Relaxed structures: In2GaAl3Sb6

In In2GaAl3Sb6, a fraction x of the Sb atoms was replaced by As. Every composition used one cell of 12 atoms with 6 of these sites, and the atoms and the lattice relaxed.

In2GaAl3Sb6 (Cm), relaxed in optB88-vdW (CP2K):
{"group": "Cm", "cell": {"a": 14.958, "b": 4.512, "c": 12.763, "beta": 115.24}, "sites": [["Al", "2a", 0.0014, 0, 0.9959], ["Al", "2a", 0.166, 0.5, 0.3331], ["Al", "2a", 0.3335, 0, 0.6701], ["Ga", "2a", 0.1673, 0.5, 0.8336], ["In", "2a", 0.0007, 0, 0.5056], ["In", "2a", 0.3309, 0, 0.162], ["Sb", "2a", 0.0023, 0.5, 0.8741], ["Sb", "2a", 0.0045, 0.5, 0.3736], ["Sb", "2a", 0.1595, 0, 0.2088], ["Sb", "2a", 0.1738, 0, 0.7187], ["Sb", "2a", 0.3253, 0.5, 0.5448], ["Sb", "2a", 0.3348, 0.5, 0.0297]]}

In2GaAl3Sb5As (Cm), relaxed in PBEsol (VASP):
{"group": "Cm", "cell": {"a": 14.485, "b": 4.392, "c": 12.402, "beta": 115.14}, "sites": [["Al", "2a", 0.1683, 0.5, 0.3305], ["Al", "2a", 0.3358, 0, 0.6724], ["Al", "2a", 0.4903, 0.5, 0.9968], ["As", "2a", 0.3328, 0.5, 0.0298], ["Ga", "2a", 0.174, 0.5, 0.8448], ["In", "2a", 0.0026, 0, 0.5058], ["In", "2a", 0.3298, 0, 0.1493], ["Sb", "2a", 0.0022, 0.5, 0.3684], ["Sb", "2a", 0.0035, 0.5, 0.8791], ["Sb", "2a", 0.1593, 0, 0.2032], ["Sb", "2a", 0.1752, 0, 0.7249], ["Sb", "2a", 0.3261, 0.5, 0.545]]}

In2GaAl3Sb5As (Cm), relaxed in optB88-vdW (CP2K):
{"group": "Cm", "cell": {"a": 14.737, "b": 4.462, "c": 12.613, "beta": 115.18}, "sites": [["Al", "2a", 0.1683, 0.5, 0.3309], ["Al", "2a", 0.3354, 0, 0.6721], ["Al", "2a", 0.4908, 0.5, 0.9974], ["As", "2a", 0.3338, 0.5, 0.0293], ["Ga", "2a", 0.1731, 0.5, 0.8445], ["In", "2a", 0.0026, 0, 0.5056], ["In", "2a", 0.33, 0, 0.1493], ["Sb", "2a", 0.0018, 0.5, 0.8793], ["Sb", "2a", 0.0033, 0.5, 0.3681], ["Sb", "2a", 0.1591, 0, 0.204], ["Sb", "2a", 0.1759, 0, 0.7243], ["Sb", "2a", 0.3258, 0.5, 0.5451]]}

In2GaAl3Sb2As4 (Cm), relaxed in PBEsol (VASP):
{"group": "Cm", "cell": {"a": 13.946, "b": 4.225, "c": 11.942, "beta": 115.25}, "sites": [["Al", "2a", 0.1677, 0.5, 0.3463], ["Al", "2a", 0.3426, 0, 0.6696], ["Al", "2a", 0.4924, 0.5, 0.9848], ["As", "2a", 0.001, 0.5, 0.8737], ["As", "2a", 0.0034, 0.5, 0.3735], ["As", "2a", 0.3272, 0.5, 0.5485], ["As", "2a", 0.3348, 0.5, 0.0281], ["Ga", "2a", 0.1661, 0.5, 0.8433], ["In", "2a", 0.3394, 0, 0.1594], ["In", "2a", 0.4924, 0.5, 0.4958], ["Sb", "2a", 0.1598, 0, 0.2081], ["Sb", "2a", 0.1732, 0, 0.7188]]}

In2GaAl3SbAs5 (Cm), relaxed in PBEsol (VASP):
{"group": "Cm", "cell": {"a": 13.795, "b": 4.167, "c": 11.784, "beta": 115.31}, "sites": [["Al", "2a", 0.0005, 0, 0.0022], ["Al", "2a", 0.1563, 0.5, 0.332], ["Al", "2a", 0.3349, 0, 0.6688], ["As", "2a", 0.1645, 0, 0.9663], ["As", "2a", 0.175, 0, 0.4591], ["As", "2a", 0.3418, 0.5, 0.7912], ["As", "2a", 0.4961, 0, 0.6316], ["As", "2a", 0.4974, 0, 0.1209], ["Ga", "2a", 0.3325, 0, 0.154], ["In", "2a", 0.0051, 0, 0.5056], ["In", "2a", 0.1706, 0.5, 0.838], ["Sb", "2a", 0.3253, 0.5, 0.2804]]}

In2GaAl3As6 (Cm), relaxed in r2SCAN (VASP):
{"group": "Cm", "cell": {"a": 13.629, "b": 4.11, "c": 11.645, "beta": 115.23}, "sites": [["Al", "2a", 0.0019, 0, 0.9955], ["Al", "2a", 0.1659, 0.5, 0.3333], ["Al", "2a", 0.3336, 0, 0.6708], ["As", "2a", 0.0031, 0.5, 0.874], ["As", "2a", 0.0049, 0.5, 0.3732], ["As", "2a", 0.1584, 0, 0.209], ["As", "2a", 0.1748, 0, 0.7202], ["As", "2a", 0.3238, 0.5, 0.5455], ["As", "2a", 0.3349, 0.5, 0.0273], ["Ga", "2a", 0.1676, 0.5, 0.8335], ["In", "2a", 0.0005, 0, 0.5064], ["In", "2a", 0.3306, 0, 0.1612]]}

In2GaAl3As6 (Cm), relaxed in PBEsol (VASP):
{"group": "Cm", "cell": {"a": 13.611, "b": 4.109, "c": 11.631, "beta": 115.2}, "sites": [["Al", "2a", 0.0019, 0, 0.9953], ["Al", "2a", 0.1662, 0.5, 0.3332], ["Al", "2a", 0.3337, 0, 0.6709], ["As", "2a", 0.0032, 0.5, 0.8739], ["As", "2a", 0.0046, 0.5, 0.3734], ["As", "2a", 0.1585, 0, 0.2089], ["As", "2a", 0.1745, 0, 0.7203], ["As", "2a", 0.324, 0.5, 0.5455], ["As", "2a", 0.3347, 0.5, 0.0275], ["Ga", "2a", 0.1675, 0.5, 0.8334], ["In", "2a", 0.0006, 0, 0.5065], ["In", "2a", 0.3306, 0, 0.1612]]}

In2GaAl3As6 (Cm), relaxed in optB88-vdW (CP2K):
{"group": "Cm", "cell": {"a": 13.824, "b": 4.167, "c": 11.798, "beta": 115.27}, "sites": [["Al", "2a", 0.1662, 0.5, 0.329], ["Al", "2a", 0.3338, 0, 0.6664], ["Al", "2a", 0.4982, 0.5, 0.0039], ["As", "2a", 0.1648, 0, 0.973], ["As", "2a", 0.1763, 0, 0.4541], ["As", "2a", 0.3247, 0.5, 0.2806], ["As", "2a", 0.3418, 0.5, 0.7905], ["As", "2a", 0.4943, 0, 0.627], ["As", "2a", 0.4977, 0, 0.1254], ["Ga", "2a", 0.3333, 0, 0.1675], ["In", "2a", 0.1694, 0.5, 0.8388], ["In", "2a", 0.4996, 0.5, 0.494]]}
